Computed properties of W3VGeSi7 (Imm2)

W3VGeSi7 was modelled from W3MoGeSi7 (Imm2; itself made from WSi2 by substitution) by replacing Mo by V.

Method
GPAW relaxed the cell in PBEsol, with GPAW's PBE PAW data sets, plane waves to 500 eV, Gaussian smearing of 0.1 eV. A copy was also relaxed with the machine-learned potential SevenNet-0.

Computing times, on virtual CPUs of a shared server
Method | k-points | One run
PBEsol (GPAW) | 7×7×7 | 2.5 min on 6 CPUs
r2SCAN (GPAW) | 7×7×7 | 9.6 min on 8 CPUs
SevenNet-0 | n/a | under 1 s on 1 CPU
One run is the wall time to compute the 12-atom cell from scratch, at fixed geometry with those k-points, plus any analysis of its bands, orbitals and charges, which differs between methods.

The density of states is a broadened average over interpolated bands, and can be 20% or more from the value at the Fermi level itself.

Properties
Property | PBEsol | SevenNet-0
Formation energy (eV/atom) | −0.410 | −0.370
Volume per atom (Å³) | 13.42 | 13.71
Bulk modulus (GPa) | n/a | 200
Density of states within 0.4 eV of E_F (states/eV per atom) | 0.25 | n/a

It has no band gap in PBEsol, and the states at the Fermi level are mainly W d and V d.

Stability
At 0 K, SevenNet-0 finds no imaginary vibration at the zone centre.

Structure
The crystal is orthorhombic (Imm2). Its primitive cell in POSCAR format:
W3VGeSi7
1.0
-2.2621 4.5285 3.9296
2.2621 -4.5285 3.9296
2.2621 4.5285 -3.9296
Si Ge V W
7 1 1 3
Direct
0.6607 0.6607 0
0.3368 0.3368 0
0.1728 0.6728 0.5
0.913 0.1634 0.7496
0.5823 0.8361 0.7462
0.4138 0.1634 0.2504
0.0899 0.8361 0.2538
0.8277 0.3277 0.5
0.4977 0.9977 0.5
0.0024 0.0024 0
0.2529 0.5015 0.7514
0.7502 0.5015 0.2486